Orthorhombic RuCoH3 from first principles

This crystal was modelled from ZrCoH3 (Cmcm) by replacing Zr by Ru.

Method
PBE: plane-wave DFT (GPAW), gave the structure
MACE-MPA-0: machine-learned potential, relaxed for itself
rSCAN: meta-GGA DFT (Quantum ESPRESSO), at the PBE geometry

Computing times, on virtual CPUs of a shared server
Method | k-points | One run
PBE (GPAW) | 10×10×8 | 3.4 min on 8 CPUs
rSCAN (Quantum ESPRESSO) | 10×10×8 | not given
MACE-MPA-0 | n/a | under 1 s on 1 CPU
One run is the wall time to compute the 10-atom cell from scratch, at fixed geometry with those k-points, plus any analysis of its bands, orbitals and charges, which differs between methods.

An atom moved by 0.9 Å as the cell relaxed, so its bonds may not be those that it was built with. The cell's proportions changed by 26% as it relaxed. A machine-learned potential finds that this structure, once disturbed, distorts and gains at least 32 meV per atom. The density of states is a broadened average over interpolated bands, and can be 20% or more from the value at the Fermi level itself. The spins were started parallel, and another order may lie lower.

Properties
Property | PBE | MACE-MPA-0 | rSCAN
Formation energy (eV/atom) | 0.232 | 0.154 | n/a
Spin moment per atom (μB) | 0.44 | n/a | 0.54
Volume per atom (Å³) | 6.95 | 6.84 | n/a
Bulk modulus (GPa) | n/a | 170 | n/a
Density of states at E_F (states/eV per atom) | 0.70 | n/a | 0.51

It has no band gap in PBE, and the states at the Fermi level are mainly Co d and Ru d.

Stability
At 0 K, MACE-MPA-0 finds it unstable, with imaginary vibration at the zone centre (down to 577i cm⁻¹). In PBE it is unstable against its elements.

Structure
The crystal is orthorhombic (Cmcm). Its primitive cell in POSCAR format:
RuCoH3
1.0
1.4668 -5.4404 0
1.4668 5.4404 0
0 0 4.355
H Co Ru
6 2 2
Direct
0.4902 0.5098 0.75
0.1837 0.8163 0.5074
0.1837 0.8163 0.9926
0.8163 0.1837 0.0074
0.8163 0.1837 0.4926
0.5098 0.4902 0.25
0.0616 0.9384 0.75
0.9384 0.0616 0.25
0.6686 0.3314 0.25
0.3314 0.6686 0.75